Relaxed structures from a DFT study of Cr on Al's site in AlSb (F-43m)

They can include metastable forms and reference structures, such as a clean host or a free molecule. Learned potentials proposed many of the starting structures, and made any amorphous part.

A periodic cell (Al26CrSb27, charge +3), relaxed in r2SCAN+rVV10:
54
Lattice="9.2372 0 -9.2372 0 9.2372 -9.2372 9.2372 9.2372 0" pbc="T T T"
Sb 10.653 10.663 -17.071
Sb 16.977 16.979 -16.976
Sb 13.85 13.836 -16.925
Al 12.314 9.255 -15.394
Sb 10.772 7.71 -13.851
Sb 13.855 10.806 -13.857
Sb 10.787 13.837 -13.86
Sb 13.856 16.921 -13.854
Sb 7.702 10.766 -13.849
Sb 16.93 13.841 -13.848
Al 6.162 6.16 -12.313
Al 12.326 6.183 -12.323
Al 9.23 9.246 -12.304
Al 15.398 9.254 -12.316
Al 12.305 12.319 -12.299
Sb 10.769 4.65 -10.77
Sb 7.685 7.693 -10.783
Sb 13.857 7.707 -10.773
Sb 4.629 10.768 -10.773
Sb 10.774 10.759 -10.775
Sb 7.706 13.83 -10.77
Sb 13.864 13.839 -10.782
Sb 17.037 10.694 -10.665
Sb 10.747 16.982 -10.717
Cr 9.219 18.396 -9.25
Al 6.156 3.1 -9.19
Al 3.102 6.145 -9.194
Al 9.234 6.197 -9.239
Al 12.304 9.243 -9.235
Al 6.17 9.25 -9.238
Al 9.238 12.304 -9.237
Sb 7.705 4.648 -7.702
Sb 4.624 7.711 -7.698
Sb 10.784 7.687 -7.691
Sb 7.702 10.762 -7.697
Sb 13.843 10.761 -7.702
Sb 10.77 13.829 -7.704
Al 9.203 3.102 -6.158
Al 12.314 6.162 -6.159
Al 9.242 9.243 -6.169
Al 6.174 12.321 -6.168
Al 6.142 0.033 -6.142
Al 3.087 3.095 -6.145
Al 0.037 6.149 -6.141
Al 6.153 6.182 -6.146
Sb 4.616 4.63 -4.62
Sb 7.706 7.705 -4.618
Sb 10.771 10.76 -4.625
Al 3.096 0.032 -3.091
Al 0.042 3.1 -3.079
Al 6.15 3.106 -3.091
Al 9.213 6.155 -3.084
Al 3.078 3.105 -0.039
Al 6.146 6.15 -0.031

A periodic cell (Al26CrSb27, charge +3, atomic moments summing to 2.3 μB), relaxed in r2SCAN+rVV10:
54
Lattice="9.2372 0 -9.2372 0 9.2372 -9.2372 9.2372 9.2372 0" pbc="T T T"
Sb 10.727 10.763 -16.991
Sb 13.847 13.818 -16.932
Sb 16.907 16.908 -16.904
Al 12.299 9.274 -15.413
Sb 10.772 7.707 -13.863
Sb 13.853 10.766 -13.861
Sb 10.779 13.818 -13.865
Sb 13.855 16.899 -13.853
Sb 7.682 10.779 -13.849
Sb 16.933 13.827 -13.849
Al 6.164 6.152 -12.31
Al 12.32 6.204 -12.321
Al 9.222 9.263 -12.319
Al 15.406 9.274 -12.305
Al 12.312 12.32 -12.311
Sb 10.782 4.643 -10.786
Sb 7.692 7.681 -10.782
Sb 13.867 7.7 -10.773
Sb 10.772 10.749 -10.771
Sb 4.632 10.782 -10.79
Sb 7.702 13.836 -10.775
Sb 13.861 13.827 -10.778
Sb 10.813 16.906 -10.792
Sb 16.969 10.784 -10.736
Cr 9.223 18.386 -9.251
Al 6.16 3.096 -9.192
Al 3.107 6.142 -9.201
Al 9.236 6.187 -9.237
Al 6.159 9.265 -9.25
Al 12.319 9.259 -9.225
Al 9.24 12.329 -9.235
Sb 7.692 4.642 -7.688
Sb 4.618 7.709 -7.697
Sb 10.783 7.677 -7.691
Sb 7.706 10.75 -7.7
Sb 13.844 10.776 -7.683
Sb 10.776 13.836 -7.693
Al 9.203 3.088 -6.169
Al 12.312 6.151 -6.16
Al 9.252 9.26 -6.151
Al 6.166 12.321 -6.161
Al 6.134 0.028 -6.135
Al 3.086 3.103 -6.146
Al 0.025 6.144 -6.136
Al 6.158 6.204 -6.149
Sb 4.616 4.64 -4.62
Sb 7.707 7.7 -4.603
Sb 10.793 10.773 -4.62
Al 3.105 0.027 -3.094
Al 0.037 3.093 -3.075
Al 6.151 3.115 -3.088
Al 9.226 6.144 -3.094
Al 3.069 3.093 -0.04
Al 6.138 6.142 -0.019

A periodic cell (Al26CrSb27, charge +1, atomic moments summing to 2.2 μB), relaxed in r2SCAN+rVV10:
54
Lattice="9.2372 0 -9.2372 0 9.2372 -9.2372 9.2372 9.2372 0" pbc="T T T"
Sb 10.719 10.742 -16.995
Sb 13.837 13.835 -16.927
Sb 16.896 16.92 -16.894
Al 12.31 9.249 -15.404
Sb 10.78 7.712 -13.853
Sb 13.853 10.794 -13.859
Sb 10.785 13.835 -13.874
Sb 13.854 16.906 -13.856
Sb 7.7 10.783 -13.837
Sb 16.925 13.837 -13.84
Al 6.174 6.162 -12.299
Al 9.241 9.239 -12.308
Al 15.398 9.252 -12.313
Al 12.309 12.309 -12.31
Sb 10.782 4.64 -10.781
Sb 7.705 7.707 -10.768
Sb 13.855 7.713 -10.778
Sb 4.639 10.784 -10.776
Sb 10.772 10.781 -10.769
Sb 13.871 13.837 -10.786
Sb 7.707 13.865 -10.769
Sb 10.821 16.918 -10.812
Sb 16.978 10.761 -10.726
Al 6.163 3.085 -9.196
Al 3.11 6.145 -9.21
Al 9.238 6.164 -9.237
Al 6.168 9.241 -9.232
Al 12.309 9.237 -9.239
Al 9.237 12.317 -9.236
Cr 9.227 18.359 -9.249
Sb 7.696 4.641 -7.689
Sb 4.626 7.712 -7.693
Sb 10.768 7.707 -7.704
Sb 7.707 10.781 -7.697
Sb 13.836 10.782 -7.696
Sb 10.769 13.862 -7.702
Al 3.078 3.102 -6.156
Al 9.21 3.075 -6.168
Al 12.3 6.159 -6.174
Al 9.236 9.237 -6.161
Al 6.164 12.31 -6.165
Al 6.131 0.046 -6.127
Al 0.019 6.147 -6.128
Al 6.154 6.174 -6.145
Sb 4.62 4.631 -4.616
Sb 7.698 7.711 -4.615
Sb 10.776 10.783 -4.634
Al 3.109 0.046 -3.104
Al 0.032 3.083 -3.071
Al 6.163 3.103 -3.076
Al 9.225 6.144 -3.105
Al 3.088 6.175 -3.085
Al 3.069 3.076 -0.033
Al 6.131 6.145 -0.018

A periodic cell (Al26CrSb27, charge -3), relaxed in r2SCAN+rVV10:
54
Lattice="9.2372 0 -9.2372 0 9.2372 -9.2372 9.2372 9.2372 0" pbc="T T T"
Al 12.337 12.308 -18.43
Al 15.473 15.467 -18.421
Sb 17.123 17.114 -17.143
Sb 10.846 10.755 -16.874
Sb 13.884 13.895 -16.945
Al 18.401 15.462 -15.48
Al 15.47 18.401 -15.475
Al 9.286 12.304 -15.389
Al 15.386 12.335 -15.39
Al 12.344 15.395 -15.385
Sb 10.771 7.676 -13.871
Sb 7.694 10.778 -13.877
Sb 13.858 10.774 -13.866
Sb 10.786 13.886 -13.851
Sb 16.948 13.878 -13.871
Sb 13.867 16.98 -13.864
Al 12.3 6.142 -12.307
Al 9.247 9.242 -12.336
Al 6.166 12.309 -12.32
Al 12.334 12.333 -12.338
Al 18.408 12.266 -12.313
Al 15.381 15.389 -12.34
Al 9.306 15.458 -12.271
Al 12.257 18.405 -12.268
Sb 10.77 4.573 -10.783
Sb 7.702 7.696 -10.787
Sb 13.872 7.684 -10.791
Sb 16.974 10.633 -10.764
Sb 4.607 10.779 -10.793
Sb 10.784 10.791 -10.785
Sb 7.692 13.888 -10.802
Sb 13.851 13.875 -10.773
Sb 10.584 17.108 -10.629
Al 15.418 12.262 -9.326
Al 12.24 15.465 -9.33
Cr 9.316 0.237 -9.189
Al 9.243 6.134 -9.244
Al 6.151 9.243 -9.242
Al 12.342 9.241 -9.25
Al 9.239 12.356 -9.247
Sb 7.702 4.571 -7.72
Sb 4.611 7.678 -7.722
Sb 10.786 7.697 -7.706
Sb 7.702 10.791 -7.702
Sb 13.88 10.784 -7.701
Sb 10.791 13.888 -7.699
Al 6.175 6.143 -6.196
Al 12.315 12.312 -6.178
Al 3.1 9.219 -6.147
Al 9.239 9.238 -6.148
Sb 4.622 4.621 -4.631
Sb 7.694 7.68 -4.623
Sb 10.79 10.785 -4.615
Al 6.159 9.255 -3.098

A periodic cell (Al26CrSb27, charge -3, atomic moments summing to 3.5 μB), relaxed in r2SCAN+rVV10:
54
Lattice="9.2372 0 -9.2372 0 9.2372 -9.2372 9.2372 9.2372 0" pbc="T T T"
Al 12.295 12.293 -18.427
Al 15.41 15.407 -18.422
Sb 10.759 10.767 -16.952
Sb 13.846 13.854 -16.942
Sb 16.929 16.94 -16.924
Al 12.291 9.281 -15.42
Al 9.284 12.293 -15.417
Al 15.378 12.314 -15.378
Al 12.311 15.38 -15.4
Al 18.429 15.404 -15.409
Al 15.401 18.432 -15.396
Sb 10.779 7.703 -13.875
Sb 7.696 10.788 -13.867
Sb 13.852 10.762 -13.858
Sb 10.768 13.855 -13.865
Sb 13.855 16.921 -13.852
Sb 16.943 13.858 -13.849
Al 6.166 6.142 -12.309
Al 12.312 6.169 -12.307
Al 9.246 9.234 -12.329
Al 15.418 9.284 -12.293
Al 6.168 12.319 -12.304
Al 12.333 12.315 -12.333
Al 18.428 12.297 -12.298
Al 9.287 15.406 -12.301
Al 12.31 18.432 -12.309
Sb 10.782 4.609 -10.782
Sb 7.704 7.714 -10.772
Sb 13.879 7.706 -10.775
Sb 4.606 10.784 -10.777
Sb 10.784 10.793 -10.781
Sb 16.943 10.781 -10.766
Sb 7.702 13.885 -10.771
Sb 13.862 13.86 -10.768
Sb 10.787 16.936 -10.781
Al 15.412 12.299 -9.28
Al 12.303 15.402 -9.28
Al 9.237 6.136 -9.238
Al 6.146 9.232 -9.229
Al 12.331 9.235 -9.243
Al 9.238 12.318 -9.236
Cr 9.231 18.447 -9.247
Sb 7.693 4.61 -7.692
Sb 4.599 7.704 -7.695
Sb 10.772 7.714 -7.704
Sb 7.693 10.793 -7.692
Sb 13.87 10.786 -7.692
Sb 10.776 13.878 -7.697
Al 6.167 6.17 -6.162
Al 12.312 12.317 -6.16
Al 9.23 9.233 -6.145
Sb 4.622 4.637 -4.615
Sb 7.699 7.706 -4.595
Sb 10.778 10.785 -4.604

A periodic cell (Al26CrSb27, charge -2, atomic moments summing to 3.6 μB), relaxed in r2SCAN+rVV10:
54
Lattice="9.2372 0 -9.2372 0 9.2372 -9.2372 9.2372 9.2372 0" pbc="T T T"
Al 12.29 12.289 -18.432
Al 15.407 15.414 -18.418
Sb 10.745 10.759 -16.966
Sb 13.845 13.843 -16.948
Sb 16.921 16.942 -16.916
Al 12.284 9.292 -15.428
Al 9.278 12.288 -15.421
Al 15.379 12.321 -15.38
Al 12.32 15.37 -15.391
Al 18.422 15.412 -15.406
Al 15.397 18.436 -15.395
Sb 10.772 7.704 -13.876
Sb 7.688 10.787 -13.865
Sb 13.852 10.755 -13.859
Sb 10.763 13.842 -13.867
Sb 13.858 16.921 -13.857
Sb 16.947 13.845 -13.847
Al 12.311 6.182 -12.307
Al 9.234 9.239 -12.326
Al 15.424 9.294 -12.287
Al 6.169 12.332 -12.303
Al 12.331 12.321 -12.333
Al 18.434 12.294 -12.292
Al 9.293 15.412 -12.304
Al 15.393 15.373 -12.319
Al 12.319 18.434 -12.316
Sb 10.784 4.608 -10.782
Sb 7.697 7.689 -10.777
Sb 13.877 7.706 -10.77
Sb 4.608 10.786 -10.784
Sb 10.78 10.787 -10.779
Sb 16.955 10.773 -10.752
Sb 13.865 13.844 -10.765
Sb 7.702 13.893 -10.771
Sb 10.8 16.937 -10.794
Al 15.416 12.296 -9.273
Al 12.307 15.41 -9.288
Cr 9.232 18.418 -9.251
Al 9.24 6.14 -9.233
Al 6.148 9.239 -9.239
Al 12.329 9.242 -9.232
Al 9.237 12.335 -9.235
Sb 7.691 4.609 -7.688
Sb 4.599 7.704 -7.701
Sb 10.782 7.694 -7.691
Sb 7.696 10.785 -7.692
Sb 13.867 10.788 -7.686
Sb 10.775 13.888 -7.698
Al 3.072 3.094 -6.162
Al 6.167 6.183 -6.161
Al 9.242 9.24 -6.143
Sb 4.621 4.639 -4.615
Sb 7.704 7.706 -4.594
Sb 10.786 10.787 -4.604

A periodic cell (Al26CrSb27, atomic moments summing to 2.7 μB), relaxed in r2SCAN+rVV10:
54
Lattice="9.2372 0 -9.2372 0 9.2372 -9.2372 9.2372 9.2372 0" pbc="T T T"
Al 12.313 12.288 -18.448
Sb 10.822 10.713 -16.883
Sb 13.855 13.861 -16.94
Sb 16.933 16.961 -16.943
Al 9.24 6.184 -15.39
Al 9.266 12.292 -15.394
Al 15.397 12.328 -15.398
Sb 13.854 10.804 -13.856
Sb 10.777 13.866 -13.86
Sb 16.941 13.859 -13.854
Sb 13.864 16.935 -13.85
Sb 10.786 7.697 -13.835
Sb 7.706 10.788 -13.839
Al 12.299 6.133 -12.3
Al 6.167 6.156 -12.307
Al 9.241 9.236 -12.304
Al 12.311 12.329 -12.314
Sb 10.768 4.578 -10.764
Sb 7.707 7.692 -10.765
Sb 13.833 7.695 -10.785
Sb 16.885 10.699 -10.829
Sb 4.633 10.785 -10.768
Sb 10.774 10.79 -10.772
Sb 7.7 13.876 -10.776
Sb 13.859 13.857 -10.77
Sb 10.77 16.956 -10.78
Cr 9.242 0.055 -9.239
Al 9.237 6.134 -9.236
Al 3.083 6.182 -9.229
Al 15.389 6.178 -9.242
Al 6.168 9.236 -9.231
Al 12.305 9.235 -9.238
Al 9.237 12.333 -9.237
Al 15.403 12.286 -9.25
Sb 7.71 4.58 -7.703
Sb 4.638 7.697 -7.686
Sb 10.767 7.69 -7.704
Sb 7.701 10.792 -7.7
Sb 13.839 10.784 -7.7
Sb 10.773 13.877 -7.699
Al 6.157 0.037 -6.15
Al 3.074 3.099 -6.161
Al 6.171 6.132 -6.172
Al 12.319 6.163 -6.162
Al 9.233 9.235 -6.168
Al 3.12 9.23 -6.114
Sb 4.617 4.626 -4.615
Sb 7.688 7.694 -4.64
Sb 10.771 10.783 -4.635
Al 3.086 0.034 -3.083
Al 6.162 3.096 -3.072
Al 9.235 6.176 -3.089
Al 6.109 9.221 -3.128
Al 9.219 12.287 -3.074

A periodic cell (Al63CrSb64, charge +1, atomic moments summing to 2.2 μB), relaxed in r2SCAN+rVV10:
128
Lattice="-12.3163 0 12.3163 0 12.3163 12.3163 -12.3163 12.3163 0" pbc="T T T"
Al -3.076 3.077 0.025
Al -6.142 6.149 0.014
Al -9.217 9.224 0.012
Al -3.108 0.019 3.108
Al -6.168 3.094 3.083
Al -0.024 3.074 3.073
Al -9.237 6.167 3.082
Al -3.085 6.173 3.09
Al -12.308 9.226 3.098
Al -9.246 12.306 3.067
Sb -4.621 4.626 4.621
Sb -7.699 7.709 4.617
Sb -10.782 10.784 4.625
Sb -13.859 13.854 4.633
Al -0.009 6.146 6.142
Al -6.158 0.027 6.158
Al -9.237 3.095 6.151
Al -3.079 3.096 6.165
Al -12.307 6.148 6.174
Al -6.158 6.171 6.158
Al -15.391 9.231 6.173
Al -9.23 9.247 6.16
Al -12.319 12.313 6.176
Al -9.241 15.385 6.159
Sb -7.694 4.625 7.695
Sb -10.775 7.711 7.695
Sb -4.615 7.708 7.7
Sb -13.857 10.772 7.709
Sb -7.696 10.793 7.696
Sb -16.923 13.862 7.704
Sb -10.777 13.859 7.705
Sb -13.851 16.943 7.706
Al -9.209 0.019 9.208
Al -12.295 3.076 9.241
Al -6.148 3.093 9.233
Al -15.388 6.155 9.245
Al -9.229 6.173 9.228
Al -3.079 6.165 9.236
Al -18.459 9.233 9.244
Al -12.31 9.242 9.244
Al -6.16 9.247 9.229
Al -0.009 9.226 9.218
Al -15.386 12.32 9.244
Al -9.238 12.319 9.238
Al -3.076 12.313 9.242
Al -12.316 15.396 9.239
Al -6.162 15.388 9.243
Al -9.236 18.463 9.237
Sb -10.776 4.634 10.772
Sb -13.856 7.705 10.773
Sb -7.697 7.712 10.774
Sb -16.921 10.774 10.776
Sb -10.777 10.789 10.778
Sb -4.628 10.787 10.78
Sb -19.999 13.854 10.772
Sb -13.849 13.862 10.78
Sb -7.706 13.859 10.778
Sb -16.924 16.941 10.779
Sb -10.773 16.931 10.775
Sb -13.848 20.011 10.782
Al -9.241 3.078 12.288
Al -6.174 6.146 12.302
Al -12.317 6.173 12.316
Al -15.385 9.241 12.322
Al -9.244 9.242 12.311
Al -3.1 9.225 12.301
Al -18.456 12.314 12.313
Al -12.314 12.322 12.318
Al -6.176 12.316 12.32
Al -15.39 15.395 12.315
Al -9.238 15.396 12.319
Al -12.316 18.459 12.317
Cr -12.32 24.553 12.315
Sb -23.127 13.834 13.816
Sb -13.859 4.633 13.859
Sb -16.933 7.712 13.859
Sb -10.774 7.704 13.856
Sb -20.003 10.781 13.852
Sb -13.849 10.787 13.856
Sb -7.71 10.774 13.857
Sb -16.924 13.857 13.854
Sb -10.779 13.864 13.854
Sb -4.633 13.856 13.86
Sb -20.025 16.92 13.863
Sb -13.858 16.931 13.86
Sb -7.706 16.944 13.854
Sb -16.95 19.996 13.86
Sb -10.784 20.013 13.851
Sb -13.888 23.085 13.882
Al -9.245 6.156 15.388
Al -18.468 9.247 15.406
Al -12.317 9.239 15.39
Al -6.172 9.233 15.389
Al -15.39 12.318 15.395
Al -9.244 12.321 15.389
Al -18.472 15.384 15.389
Al -12.314 15.396 15.395
Al -15.395 18.464 15.396
Sb -13.855 7.712 16.939
Sb -16.932 10.793 16.94
Sb -10.773 10.774 16.924
Sb -20.028 13.858 16.919
Sb -13.854 13.861 16.929
Sb -7.708 13.864 16.928
Sb -23.086 16.918 16.923
Sb -16.939 16.925 16.935
Sb -10.78 16.944 16.928
Sb -20.013 19.998 16.933
Sb -13.861 19.998 16.949
Sb -16.952 23.072 16.952
Al -15.399 9.247 18.476
Al -9.241 9.232 18.459
Al -18.476 12.328 18.472
Al -12.313 12.315 18.457
Al -15.391 15.389 18.47
Al -18.474 18.465 18.474
Sb -13.85 10.788 20.01
Sb -16.929 13.865 20.02
Sb -10.774 13.855 20.001
Sb -20.011 16.925 20.011
Sb -13.862 16.919 20.025
Sb -23.086 19.997 19.999
Sb -16.935 19.998 20.015
Sb -19.996 23.072 19.997
Sb -13.823 13.834 23.128
Sb -16.925 16.921 23.088
Sb -19.999 19.996 23.088
Sb -23.063 23.085 23.066

A periodic cell (Al63CrSb64, charge +1, atomic moments summing to 2.2 μB), relaxed in r2SCAN+rVV10:
128
Lattice="-12.3163 0 12.3163 0 12.3163 12.3163 -12.3163 12.3163 0" pbc="T T T"
Al -3.085 3.079 0.025
Al -6.151 6.159 0.011
Al -9.228 9.223 0.011
Al -3.092 0.01 3.09
Al -6.163 3.088 3.089
Al -0.025 3.078 3.083
Al -9.235 6.168 3.083
Al -3.082 6.168 3.084
Al -12.31 9.224 3.089
Al -9.234 12.287 3.08
Sb -4.62 4.629 4.62
Sb -7.697 7.711 4.618
Sb -10.79 10.777 4.625
Sb -13.864 13.853 4.629
Al -6.155 0.003 6.16
Al -9.231 3.092 6.157
Al -3.084 3.091 6.162
Al -12.309 6.159 6.166
Al -6.158 6.171 6.158
Al -0.009 6.157 6.152
Al -15.397 9.234 6.168
Al -9.237 9.243 6.161
Al -12.325 12.315 6.169
Al -6.156 12.309 6.157
Al -9.247 15.384 6.157
Sb -7.693 4.628 7.698
Sb -10.777 7.706 7.7
Sb -4.618 7.711 7.697
Sb -13.86 10.774 7.706
Sb -7.703 10.787 7.699
Sb -16.929 13.854 7.695
Sb -10.787 13.853 7.702
Sb -13.857 16.942 7.7
Al -9.225 0.011 9.226
Al -12.293 3.08 9.23
Al -6.15 3.086 9.228
Al -15.388 6.156 9.247
Al -9.234 6.168 9.232
Al -3.082 6.167 9.234
Al -18.465 9.233 9.237
Al -12.315 9.243 9.243
Al -6.166 9.242 9.233
Al -0.01 9.225 9.228
Al -15.39 12.322 9.242
Al -9.243 12.321 9.243
Al -3.085 12.288 9.233
Al -12.316 15.402 9.239
Al -6.162 15.386 9.246
Al -9.234 18.463 9.234
Sb -10.776 4.627 10.774
Sb -13.851 7.702 10.781
Sb -7.7 7.704 10.776
Sb -16.927 10.775 10.771
Sb -10.78 10.783 10.781
Sb -4.63 10.776 10.785
Sb -20.002 13.854 10.769
Sb -13.851 13.863 10.777
Sb -7.703 13.854 10.787
Sb -16.93 16.938 10.772
Sb -10.77 16.932 10.778
Sb -13.849 20.009 10.782
Cr -12.321 0.012 12.315
Al -9.233 3.079 12.291
Al -12.315 6.163 12.316
Al -6.163 6.155 12.304
Al -15.388 9.244 12.317
Al -9.241 9.243 12.314
Al -3.091 9.223 12.305
Al -18.463 12.314 12.308
Al -12.313 12.328 12.319
Al -6.17 12.314 12.325
Al -15.393 15.398 12.313
Al -9.234 15.4 12.323
Al -12.317 18.46 12.317
Sb -10.778 7.702 13.85
Sb -20.004 10.775 13.845
Sb -16.929 13.852 13.846
Sb -13.857 4.628 13.857
Sb -16.928 7.705 13.854
Sb -13.848 10.781 13.852
Sb -7.706 10.776 13.862
Sb -23.097 13.848 13.85
Sb -10.773 13.864 13.86
Sb -4.631 13.853 13.863
Sb -20.018 16.927 13.85
Sb -13.856 16.929 13.861
Sb -7.697 16.943 13.861
Sb -16.942 20.006 13.863
Sb -10.784 20.011 13.851
Sb -13.854 23.096 13.85
Al -9.245 6.154 15.384
Al -18.467 9.241 15.397
Al -12.313 9.242 15.39
Al -6.168 9.232 15.394
Al -15.386 12.321 15.388
Al -9.235 12.326 15.398
Al -18.474 15.385 15.384
Al -12.31 15.401 15.399
Al -15.4 18.463 15.396
Sb -13.852 7.706 16.931
Sb -16.927 10.786 16.928
Sb -10.769 10.776 16.928
Sb -20.018 13.854 16.929
Sb -13.845 13.855 16.931
Sb -7.695 13.859 16.945
Sb -23.095 16.928 16.928
Sb -16.939 16.92 16.935
Sb -10.774 16.945 16.938
Sb -20.015 19.998 16.932
Sb -13.869 20.006 16.94
Sb -16.938 23.078 16.935
Al -15.396 9.242 18.47
Al -9.236 9.233 18.465
Al -12.307 12.315 18.463
Al -15.388 15.387 18.472
Al -18.475 18.461 18.474
Sb -13.844 10.777 20.006
Sb -16.931 13.857 20.019
Sb -10.769 13.853 20.004
Sb -20.014 16.92 20.01
Sb -13.857 16.929 20.019
Sb -23.082 20.007 20.009
Sb -16.934 19.998 20.014
Sb -20.01 23.078 20.012
Sb -13.855 13.852 23.093
Sb -16.932 16.927 23.095
Sb -20.008 20.006 23.083
Sb -23.097 23.098 23.099

A periodic cell (Al63CrSb64, charge -1, atomic moments summing to 3.2 μB), relaxed in r2SCAN+rVV10:
128
Lattice="-12.3163 0 12.3163 0 12.3163 12.3163 -12.3163 12.3163 0" pbc="T T T"
Al -6.16 6.161 0.001
Al -6.168 9.24 3.078
Sb -4.613 4.612 4.616
Sb -7.697 7.686 4.62
Sb -10.768 10.774 4.608
Sb -13.845 13.854 4.602
Al -15.392 9.243 6.15
Al -12.309 12.315 6.144
Al -15.395 15.375 6.149
Al -6.157 6.147 6.159
Al -12.313 6.16 6.156
Al -0.002 6.158 6.162
Al -9.235 9.239 6.154
Al -3.079 9.24 6.165
Sb -7.701 4.611 7.702
Sb -10.773 7.698 7.698
Sb -4.616 7.686 7.7
Sb -13.85 10.781 7.691
Sb -7.693 10.777 7.696
Sb -16.945 13.848 7.697
Sb -10.771 13.856 7.691
Sb -13.857 16.917 7.689
Al -15.397 6.175 9.236
Al -9.24 6.155 9.243
Al -18.485 9.242 9.241
Al -12.314 9.24 9.235
Al -6.147 9.241 9.238
Al -15.4 12.309 9.234
Al -9.232 12.32 9.234
Al -18.492 15.376 9.245
Al -12.316 15.386 9.235
Al -15.399 18.449 9.234
Al -9.236 18.473 9.239
Al -12.309 21.532 9.234
Sb -10.78 4.614 10.78
Sb -13.851 7.707 10.782
Sb -7.692 7.698 10.776
Sb -16.943 10.78 10.782
Sb -10.772 10.779 10.775
Sb -4.6 10.778 10.77
Sb -20.041 13.85 10.79
Sb -13.857 13.843 10.775
Sb -7.689 13.858 10.774
Sb -16.944 16.917 10.777
Sb -10.774 16.922 10.774
Sb -13.862 19.987 10.765
Cr -12.314 0.044 12.307
Al -12.317 6.156 12.319
Al -15.4 9.24 12.319
Al -9.23 9.241 12.316
Al -18.491 12.313 12.323
Al -12.313 12.312 12.32
Al -6.141 12.316 12.31
Al -15.398 15.384 12.317
Al -9.232 15.389 12.316
Al -18.471 18.473 12.317
Al -12.315 18.465 12.315
Al -15.377 21.547 12.319
Al -9.246 21.54 12.307
Al -21.573 15.394 12.354
Sb -4.593 13.855 13.841
Sb -13.801 23.049 13.823
Sb -13.854 4.615 13.857
Sb -16.938 7.699 13.86
Sb -10.779 7.708 13.852
Sb -20.032 10.774 13.861
Sb -13.858 10.778 13.861
Sb -7.688 10.782 13.854
Sb -10.771 13.85 13.86
Sb -23.092 13.876 13.896
Sb -16.943 13.854 13.86
Sb -20.014 16.949 13.856
Sb -13.856 16.922 13.856
Sb -7.685 16.921 13.856
Sb -16.932 20.011 13.85
Sb -10.765 19.986 13.863
Al -15.343 24.608 15.347
Al -15.391 6.157 15.392
Al -9.236 6.174 15.398
Al -12.316 9.24 15.402
Al -15.4 12.318 15.401
Al -9.23 12.312 15.402
Al -21.558 12.351 15.393
Al -24.601 15.415 15.403
Al -18.48 15.402 15.397
Al -12.316 15.388 15.4
Al -6.14 15.38 15.388
Al -15.392 18.472 15.393
Al -9.231 18.452 15.399
Al -12.314 21.536 15.393
Al -18.462 21.559 15.393
Sb -13.858 7.699 16.939
Sb -16.94 10.774 16.937
Sb -10.778 10.781 16.943
Sb -20.005 13.858 16.946
Sb -13.86 13.856 16.942
Sb -7.687 13.853 16.938
Sb -16.94 16.945 16.933
Sb -10.774 16.921 16.945
Sb -23.087 16.959 16.948
Sb -20.012 20.033 16.936
Sb -13.853 20.007 16.939
Sb -16.915 23.107 16.918
Al -18.473 12.324 18.475
Al -12.324 12.314 18.489
Al -21.548 15.405 18.473
Al -15.4 15.406 18.475
Al -9.24 15.377 18.486
Al -18.475 18.489 18.474
Al -21.556 21.559 18.486
Al -18.475 24.617 18.475
Sb -13.862 10.773 20.028
Sb -16.945 13.862 20.004
Sb -10.788 13.853 20.033
Sb -20.009 16.944 20.013
Sb -13.86 16.957 20.005
Sb -23.093 20.001 20.007
Sb -16.936 20.032 20.012
Sb -20.032 23.106 20.034
Al -15.39 12.355 21.552
Al -18.469 15.406 21.552
Al -12.35 15.407 21.555
Al -21.609 24.601 21.604
Sb -13.878 13.882 23.07
Sb -16.941 16.958 23.091
Sb -20.01 20.007 23.097
Sb -23.141 23.03 23.125
Al -15.387 15.41 24.597
